Relaxed structures: Y4P3Bi

In Y4P3Bi, every Y atom was replaced by Sc, Tb, Dy or Lu. Each began in the structure of Y4P3Bi, and the atoms and the lattice relaxed within its symmetry.

Y4P3Bi (Pm-3m), relaxed in LDA (GPAW):
{"group": "Pm-3m", "cell": {"a": 5.727}, "sites": [["Bi", "1b", 0.5, 0.5, 0.5], ["P", "3d", 0, 0, 0.5], ["Y", "1a", 0, 0, 0], ["Y", "3c", 0, 0.5, 0.5]]}

Y4P3Bi (Pm-3m), relaxed in SOGGA11 (VASP):
{"group": "Pm-3m", "cell": {"a": 5.89}, "sites": [["Bi", "1b", 0.5, 0.5, 0.5], ["P", "3d", 0, 0, 0.5], ["Y", "1a", 0, 0, 0], ["Y", "3c", 0, 0.5, 0.5]]}

Y4P3Bi (Pm-3m), relaxed in HSE06 (VASP):
{"group": "Pm-3m", "cell": {"a": 5.837}, "sites": [["Bi", "1b", 0.5, 0.5, 0.5], ["P", "3d", 0, 0, 0.5], ["Y", "1a", 0, 0, 0], ["Y", "3c", 0, 0.5, 0.5]]}

Y4P3Bi (Pm-3m), relaxed in vdW-DF2 (SIESTA):
{"group": "Pm-3m", "cell": {"a": 5.981}, "sites": [["Bi", "1b", 0.5, 0.5, 0.5], ["P", "3d", 0, 0, 0.5], ["Y", "1a", 0, 0, 0], ["Y", "3c", 0, 0.5, 0.5]]}

Sc4P3Bi (Pm-3m), relaxed in PBEsol (VASP):
{"group": "Pm-3m", "cell": {"a": 5.447}, "sites": [["Bi", "1b", 0.5, 0.5, 0.5], ["P", "3d", 0, 0, 0.5], ["Sc", "1a", 0, 0, 0], ["Sc", "3c", 0, 0.5, 0.5]]}

Sc4P3Bi (Pm-3m), relaxed in SOGGA11 (VASP):
{"group": "Pm-3m", "cell": {"a": 5.559}, "sites": [["Bi", "1b", 0.5, 0.5, 0.5], ["P", "3d", 0, 0, 0.5], ["Sc", "1a", 0, 0, 0], ["Sc", "3c", 0, 0.5, 0.5]]}

Sc4P3Bi (Pm-3m), relaxed in HSE06 (VASP):
{"group": "Pm-3m", "cell": {"a": 5.501}, "sites": [["Bi", "1b", 0.5, 0.5, 0.5], ["P", "3d", 0, 0, 0.5], ["Sc", "1a", 0, 0, 0], ["Sc", "3c", 0, 0.5, 0.5]]}

Lu4P3Bi (Pm-3m), relaxed in PBEsol (VASP):
{"group": "Pm-3m", "cell": {"a": 5.646}, "sites": [["Bi", "1b", 0.5, 0.5, 0.5], ["Lu", "1a", 0, 0, 0], ["Lu", "3c", 0, 0.5, 0.5], ["P", "3d", 0, 0, 0.5]]}

Lu4P3Bi (Pm-3m), relaxed in LDA (GPAW):
{"group": "Pm-3m", "cell": {"a": 5.58}, "sites": [["Bi", "1b", 0.5, 0.5, 0.5], ["Lu", "1a", 0, 0, 0], ["Lu", "3c", 0, 0.5, 0.5], ["P", "3d", 0, 0, 0.5]]}

Lu4P3Bi (Pm-3m), relaxed in SOGGA11 (VASP):
{"group": "Pm-3m", "cell": {"a": 5.787}, "sites": [["Bi", "1b", 0.5, 0.5, 0.5], ["Lu", "1a", 0, 0, 0], ["Lu", "3c", 0, 0.5, 0.5], ["P", "3d", 0, 0, 0.5]]}

Lu4P3Bi (Pm-3m), relaxed in HSE06 (VASP):
{"group": "Pm-3m", "cell": {"a": 5.738}, "sites": [["Bi", "1b", 0.5, 0.5, 0.5], ["Lu", "1a", 0, 0, 0], ["Lu", "3c", 0, 0.5, 0.5], ["P", "3d", 0, 0, 0.5]]}

Lu4P3Bi (Pm-3m), relaxed in vdW-DF2 (SIESTA):
{"group": "Pm-3m", "cell": {"a": 5.865}, "sites": [["Bi", "1b", 0.5, 0.5, 0.5], ["Lu", "1a", 0, 0, 0], ["Lu", "3c", 0, 0.5, 0.5], ["P", "3d", 0, 0, 0.5]]}

Sc4P3Bi (Pm-3m), held on the lattice of Y4P3Bi, relaxed in r2SCAN (VASP):
{"group": "Pm-3m", "cell": {"a": 5.859}, "sites": [["Bi", "1b", 0.5, 0.5, 0.5], ["P", "3d", 0, 0, 0.5], ["Sc", "1a", 0, 0, 0], ["Sc", "3c", 0, 0.5, 0.5]]}

Sc4P3Bi (Pm-3m), held on the lattice of Y4P3Bi, relaxed in PBEsol (VASP):
{"group": "Pm-3m", "cell": {"a": 5.777}, "sites": [["Bi", "1b", 0.5, 0.5, 0.5], ["P", "3d", 0, 0, 0.5], ["Sc", "1a", 0, 0, 0], ["Sc", "3c", 0, 0.5, 0.5]]}

Sc4P3Bi (Pm-3m), held on the lattice of Y4P3Bi, relaxed in SOGGA11 (VASP):
{"group": "Pm-3m", "cell": {"a": 5.89}, "sites": [["Bi", "1b", 0.5, 0.5, 0.5], ["P", "3d", 0, 0, 0.5], ["Sc", "1a", 0, 0, 0], ["Sc", "3c", 0, 0.5, 0.5]]}

Sc4P3Bi (Pm-3m), held on the lattice of Y4P3Bi, relaxed in HSE06 (VASP):
{"group": "Pm-3m", "cell": {"a": 5.837}, "sites": [["Bi", "1b", 0.5, 0.5, 0.5], ["P", "3d", 0, 0, 0.5], ["Sc", "1a", 0, 0, 0], ["Sc", "3c", 0, 0.5, 0.5]]}
